Relaxed structures: Nb4RuAlC2

The amount of B in Nb4RuAlC2 was varied, by putting it in place of one C atom (site 1 of 3) in cells of 48 and 16 atoms. In each cell the atoms and the lattice relaxed.

Nb4RuAlC2 (P-3m1), relaxed in PBEsol (GPAW):
{"group": "P-3m1", "cell": {"a": 3.064, "c": 27.326}, "sites": [["Al", "2d", "1/3", "2/3", 0.3727], ["C", "1a", 0, 0, 0], ["C", "1b", 0, 0, 0.5], ["C", "2c", 0, 0, 0.245], ["Nb", "2d", "1/3", "2/3", 0.0457], ["Nb", "2d", "1/3", "2/3", 0.1993], ["Nb", "2d", "1/3", "2/3", 0.5454], ["Nb", "2d", "1/3", "2/3", 0.7095], ["Ru", "2d", "1/3", "2/3", 0.8768]]}

B substituting for C (site 1 of 3) in Nb4RuAlC2 (P-3m1), 8.33% B, relaxed in r2SCAN (VASP):
{"group": "P-31m", "cell": {"a": 5.356, "c": 27.462}, "sites": [["Al", "6k", 0, 0.3335, 0.373], ["B", "1a", 0, 0, 0], ["C", "1b", 0, 0, 0.5], ["C", "2c", "1/3", "2/3", 0], ["C", "2d", "1/3", "2/3", 0.5], ["C", "2e", 0, 0, 0.2455], ["C", "4h", "1/3", "2/3", 0.2454], ["Nb", "6k", 0, 0.3332, 0.7088], ["Nb", "6k", 0, 0.3333, 0.1995], ["Nb", "6k", 0, 0.3333, 0.5457], ["Nb", "6k", 0, 0.339, 0.0468], ["Ru", "6k", 0, 0.3183, 0.8763]]}

B substituting for C (site 1 of 3) in Nb4RuAlC2 (P-3m1), 8.33% B, relaxed in LDA (VASP):
{"group": "P-31m", "cell": {"a": 5.295, "c": 27.146}, "sites": [["Al", "6k", 0, 0.3334, 0.3729], ["B", "1a", 0, 0, 0], ["C", "1b", 0, 0, 0.5], ["C", "2c", "1/3", "2/3", 0], ["C", "2d", "1/3", "2/3", 0.5], ["C", "2e", 0, 0, 0.2454], ["C", "4h", "1/3", "2/3", 0.2453], ["Nb", "6k", 0, 0.3332, 0.7091], ["Nb", "6k", 0, 0.3333, 0.5456], ["Nb", "6k", 0, 0.3333, 0.1994], ["Nb", "6k", 0, 0.3396, 0.0468], ["Ru", "6k", 0, 0.3217, 0.8765]]}

B substituting for C (site 1 of 3) in Nb4RuAlC2 (P-3m1), 25% B, relaxed in r2SCAN (VASP):
16
Lattice="0 1.5497 -2.6841 0 1.5497 2.6841 27.4843 0 0" pbc="T T T"
Ru 3.414 1.55 -0.895
Nb 8.015 1.55 -0.895
Nb 12.494 1.55 -0.895
Al 17.224 1.55 -0.895
Nb 21.976 1.55 -0.895
Nb 26.136 1.55 -0.895
B 0 0 0
C 6.761 0 0
C 13.742 0 0
C 20.723 0 0
Nb 1.348 1.55 0.895
Nb 5.508 1.55 0.895
Al 10.26 1.55 0.895
Nb 14.99 1.55 0.895
Nb 19.47 1.55 0.895
Ru 24.07 1.55 0.895

B substituting for C (site 1 of 3) in Nb4RuAlC2 (P-3m1), 25% B, relaxed in LDA (VASP):
16
Lattice="0 1.5321 -2.6537 0 1.5321 2.6537 27.1723 0 0" pbc="T T T"
Ru 3.371 1.532 -0.885
Nb 7.915 1.532 -0.885
Nb 12.354 1.532 -0.885
Al 17.03 1.532 -0.885
Nb 21.73 1.532 -0.885
Nb 25.836 1.532 -0.885
B 0 0 0
C 6.682 0 0
C 13.586 0 0
C 20.49 0 0
Nb 1.336 1.532 0.885
Nb 5.442 1.532 0.885
Al 10.142 1.532 0.885
Nb 14.819 1.532 0.885
Nb 19.257 1.532 0.885
Ru 23.801 1.532 0.885

B substituting for C (site 1 of 3) in Nb4RuAlC2 (P-3m1), 25% B, relaxed in PBEsol (GPAW):
16
Lattice="0 1.538 -2.664 0 1.538 2.664 27.3441 0 0" pbc="T T T"
Ru 3.394 1.538 -0.888
Nb 7.961 1.538 -0.888
Nb 12.437 1.538 -0.888
Al 17.138 1.538 -0.888
Nb 21.861 1.538 -0.888
Nb 26.002 1.538 -0.888
B 0 0 0
C 6.725 0 0
C 13.672 0 0
C 20.619 0 0
Nb 1.342 1.538 0.888
Nb 5.483 1.538 0.888
Al 10.206 1.538 0.888
Nb 14.907 1.538 0.888
Nb 19.383 1.538 0.888
Ru 23.95 1.538 0.888
